Relaxed structures: Hf4Ta3

Hydrostatic pressure was applied to Hf4Ta3. The atoms and the lattice relaxed at each pressure.

Hf4Ta3 (Imm2), at 3 GPa, relaxed in LDA (VASP):
{"group": "Imm2", "cell": {"a": 2.849, "b": 4.629, "c": 19.984}, "sites": [["Hf", "2a", 0, 0, 0.0013], ["Hf", "2a", 0, 0, 0.2857], ["Hf", "2a", 0, 0, 0.7103], ["Hf", "2a", 0, 0, 0.8595], ["Ta", "2a", 0, 0, 0.1404], ["Ta", "2a", 0, 0, 0.4316], ["Ta", "2a", 0, 0, 0.5712]]}

Hf4Ta3 (Imm2), at 6 GPa, relaxed in LDA (VASP):
{"group": "Imm2", "cell": {"a": 2.826, "b": 4.618, "c": 19.821}, "sites": [["Hf", "2a", 0, 0, 0.0012], ["Hf", "2a", 0, 0, 0.2858], ["Hf", "2a", 0, 0, 0.7106], ["Hf", "2a", 0, 0, 0.8593], ["Ta", "2a", 0, 0, 0.1406], ["Ta", "2a", 0, 0, 0.4313], ["Ta", "2a", 0, 0, 0.5712]]}

Hf4Ta3 (Imm2), at 12 GPa, relaxed in LDA (VASP):
{"group": "Imm2", "cell": {"a": 2.787, "b": 4.592, "c": 19.543}, "sites": [["Hf", "2a", 0, 0, 0.0011], ["Hf", "2a", 0, 0, 0.2857], ["Hf", "2a", 0, 0, 0.711], ["Hf", "2a", 0, 0, 0.859], ["Ta", "2a", 0, 0, 0.1409], ["Ta", "2a", 0, 0, 0.4309], ["Ta", "2a", 0, 0, 0.5713]]}
